Relaxed structures: CoC4N2H4Br2

In CoC4N2H4Br2, every Co atom was replaced by Rh or Ir. Each began in the structure of CoC4N2H4Br2, and the atoms and the lattice relaxed within its symmetry.

CoC4N2H4Br2 (Cmmm), spin-polarized, relaxed in r2SCAN+rVV10 (our DFT code) (doubtful):
{"group": "Cmmm", "cell": {"a": 7.027, "b": 12.401, "c": 3.658}, "sites": [["Br", "4j", 0, 0.1473, 0.5], ["C", "8p", 0.0985, 0.4083, 0], ["Co", "2a", 0, 0, 0], ["H", "8p", 0.1768, 0.3333, 0], ["N", "4g", 0.1988, 0.5, 0]]}

CoC4N2H4Br2 (Cmmm), spin-polarized, relaxed in LDA (VASP) (doubtful):
{"group": "Cmmm", "cell": {"a": 6.575, "b": 12.05, "c": 3.599}, "sites": [["Br", "4j", 0, 0.1393, 0.5], ["C", "8p", 0.1046, 0.4057, 0], ["Co", "2a", 0, 0, 0], ["H", "8p", 0.1871, 0.327, 0], ["N", "4g", 0.2135, 0.5, 0]]}

CoC4N2H4Br2 (Cmmm), spin-polarized, relaxed in SCAN+rVV10 (VASP):
{"group": "Cmmm", "cell": {"a": 7.018, "b": 12.349, "c": 3.655}, "sites": [["Br", "4j", 0, 0.1477, 0.5], ["C", "8p", 0.0985, 0.4079, 0], ["Co", "2a", 0, 0, 0], ["H", "8p", 0.1771, 0.3327, 0], ["N", "4g", 0.1988, 0.5, 0]]}

RhC4N2H4Br2 (Cmmm), spin-polarized, relaxed in rVV10 (our DFT code):
{"group": "Cmmm", "cell": {"a": 6.931, "b": 12.403, "c": 3.868}, "sites": [["Br", "4j", 0, 0.1487, 0.5], ["C", "8p", 0.1, 0.4071, 0], ["H", "8p", 0.179, 0.3317, 0], ["N", "4g", 0.2035, 0.5, 0], ["Rh", "2a", 0, 0, 0]]}

RhC4N2H4Br2 (Cmmm), spin-polarized, relaxed in LDA (SIESTA) (doubtful):
{"group": "Cmmm", "cell": {"a": 6.833, "b": 12.189, "c": 3.563}, "sites": [["Br", "4j", 0, 0.1476, 0.5], ["C", "8p", 0.1019, 0.4055, 0], ["H", "8p", 0.1838, 0.3264, 0], ["N", "4g", 0.2083, 0.5, 0], ["Rh", "2a", 0, 0, 0]]}

IrC4N2H4Br2 (Cmmm), relaxed in rVV10 (our DFT code):
{"group": "Cmmm", "cell": {"a": 6.963, "b": 12.414, "c": 3.816}, "sites": [["Br", "4j", 0, 0.1448, 0.5], ["C", "8p", 0.0989, 0.4071, 0], ["H", "8p", 0.1767, 0.3314, 0], ["Ir", "2a", 0, 0, 0], ["N", "4g", 0.2048, 0.5, 0]]}

IrC4N2H4Br2 (Cmmm), relaxed in LDA (VASP):
{"group": "Cmmm", "cell": {"a": 6.84, "b": 12.105, "c": 3.694}, "sites": [["Br", "4j", 0, 0.142, 0.5], ["C", "8p", 0.1, 0.4055, 0], ["H", "8p", 0.1798, 0.3273, 0], ["Ir", "2a", 0, 0, 0], ["N", "4g", 0.2063, 0.5, 0]]}

IrC4N2H4Br2 (Cmmm), relaxed in SCAN+rVV10 (VASP):
{"group": "Cmmm", "cell": {"a": 6.888, "b": 12.388, "c": 3.7}, "sites": [["Br", "4j", 0, 0.1406, 0.5], ["C", "8p", 0.0992, 0.4076, 0], ["H", "8p", 0.1771, 0.3321, 0], ["Ir", "2a", 0, 0, 0], ["N", "4g", 0.2058, 0.5, 0]]}
